Relaxed structures: Cs2Ga2As2O

The outermost plane of Cs on both faces of a (110) film of Cs2Ga2As2O was replaced by K, Rb or Tl. The film has 14 atoms in its cell. They relaxed, at the in-plane lattice that an earlier step gave it.

A (110) film of Cs2Ga2As2O, about 8 Å thick (on the ordered crystal's own axes), relaxed in PBEsol:
14
Lattice="6.4695 0 0 -2.4083 7.3296 0 0 0 20.1718" pbc="T T F"
Cs 1.351 1.907 6.423
As 4.546 0.97 7.313
Ga 0.711 6.576 8.037
O -1.102 6.754 8.154
Ga 3.588 6.905 8.763
As 2.073 4.829 8.986
Cs -1.132 3.738 9.429
Cs 2.606 1.44 10.743
As 5.871 0.349 11.186
Ga 1.947 5.603 11.409
O 0.167 5.754 12.018
Ga -1.645 5.932 12.135
As 3.397 4.208 12.859
Cs 0.123 3.272 13.749

A (110) film of Cs2Ga2As2O, about 8 Å thick (on the ordered crystal's own axes), relaxed in r2SCAN:
14
Lattice="6.4695 0 0 -2.4083 7.3296 0 0 0 20.1718" pbc="T T F"
Cs 1.369 1.982 6.32
As 4.569 0.931 7.235
Ga 0.715 6.583 8.009
O -1.085 6.762 8.171
Ga 3.601 6.913 8.737
As 2.078 4.856 8.987
Cs -1.117 3.71 9.443
Cs 2.591 1.469 10.729
As 5.866 0.322 11.185
Ga 1.934 5.595 11.435
O 0.15 5.746 12.001
Ga -1.649 5.925 12.162
As 3.374 4.247 12.937
Cs 0.105 3.197 13.852

A (110) film of Cs2Ga2As2O, about 8 Å thick (on the ordered crystal's own axes), with K for the outermost Cs, relaxed in PBEsol:
14
Lattice="6.4695 0 0 -2.4083 7.3296 0 0 0 20.3256" pbc="T T F"
K 1.372 1.742 6.808
As 4.558 1.015 7.397
Ga 0.731 6.6 8.1
O -1.08 6.85 8.259
Ga 3.588 6.932 8.852
As 2.078 4.837 9.039
Cs -1.14 3.765 9.486
Cs 2.614 1.414 10.84
As 5.865 0.341 11.287
Ga 1.948 5.576 11.473
O 0.146 5.658 12.066
Ga -1.666 5.908 12.225
As 3.385 4.164 12.929
K 0.102 3.436 13.518

A (110) film of Cs2Ga2As2O, about 8 Å thick (on the ordered crystal's own axes), with K for the outermost Cs, relaxed in r2SCAN:
14
Lattice="6.4695 0 0 -2.4083 7.3296 0 0 0 20.3256" pbc="T T F"
K 1.381 1.76 6.738
As 4.575 0.977 7.322
Ga 0.733 6.605 8.077
O -1.068 6.855 8.265
Ga 3.598 6.937 8.827
As 2.079 4.862 9.041
Cs -1.128 3.731 9.492
Cs 2.602 1.448 10.833
As 5.864 0.317 11.285
Ga 1.937 5.571 11.499
O 0.134 5.653 12.061
Ga -1.667 5.903 12.248
As 3.368 4.202 13.003
K 0.093 3.419 13.587

A (110) film of Cs2Ga2As2O, about 8 Å thick (on the ordered crystal's own axes), with Rb for the outermost Cs, relaxed in PBEsol:
14
Lattice="6.4695 0 0 -2.4083 7.3296 0 0 0 20.3256" pbc="T T F"
Rb 1.366 1.839 6.677
As 4.558 0.997 7.394
Ga 0.726 6.592 8.104
O -1.085 6.813 8.253
Ga 3.591 6.922 8.846
As 2.079 4.836 9.048
Cs -1.134 3.756 9.501
Cs 2.608 1.422 10.824
As 5.865 0.343 11.278
Ga 1.944 5.586 11.479
O 0.151 5.695 12.073
Ga -1.66 5.916 12.222
As 3.385 4.181 12.932
Rb 0.108 3.34 13.649

A (110) film of Cs2Ga2As2O, about 8 Å thick (on the ordered crystal's own axes), with Rb for the outermost Cs, relaxed in r2SCAN:
14
Lattice="6.4695 0 0 -2.4083 7.3296 0 0 0 20.3256" pbc="T T F"
Rb 1.378 1.88 6.601
As 4.577 0.958 7.318
Ga 0.727 6.598 8.079
O -1.072 6.819 8.262
Ga 3.602 6.928 8.821
As 2.08 4.861 9.049
Cs -1.122 3.724 9.509
Cs 2.596 1.454 10.816
As 5.863 0.318 11.277
Ga 1.933 5.58 11.505
O 0.138 5.689 12.063
Ga -1.661 5.91 12.246
As 3.366 4.22 13.008
Rb 0.096 3.298 13.725

A (110) film of Cs2Ga2As2O, about 8 Å thick (on the ordered crystal's own axes), with Tl for the outermost Cs, relaxed in PBEsol:
14
Lattice="6.4695 0 0 -2.4083 7.3296 0 0 0 20.3256" pbc="T T F"
Tl 1.859 2.092 7.083
As 4.562 0.988 7.325
Ga 0.726 6.611 8.098
O -1.053 6.901 8.411
Ga 3.6 6.987 8.884
As 2.128 4.848 9.001
Cs -1.097 3.759 9.371
Cs 2.571 1.419 10.955
As 5.816 0.33 11.324
Ga 1.935 5.521 11.441
O 0.119 5.607 11.915
Ga -1.66 5.897 12.228
As 3.382 4.19 13.001
Tl -0.385 3.086 13.243

A (110) film of Cs2Ga2As2O, about 8 Å thick (on the ordered crystal's own axes), with Tl for the outermost Cs, relaxed in r2SCAN:
14
Lattice="6.4695 0 0 -2.4083 7.3296 0 0 0 20.3256" pbc="T T F"
Tl 1.971 2.258 6.93
As 4.559 0.945 7.268
Ga 0.701 6.61 8.07
O -1.066 6.808 8.415
Ga 3.606 6.978 8.856
As 2.126 4.879 9.008
Cs -1.079 3.718 9.402
Cs 2.553 1.46 10.924
As 5.817 0.3 11.318
Ga 1.929 5.53 11.47
O 0.131 5.7 11.91
Ga -1.635 5.898 12.255
As 3.385 4.234 13.057
Tl -0.496 2.921 13.395
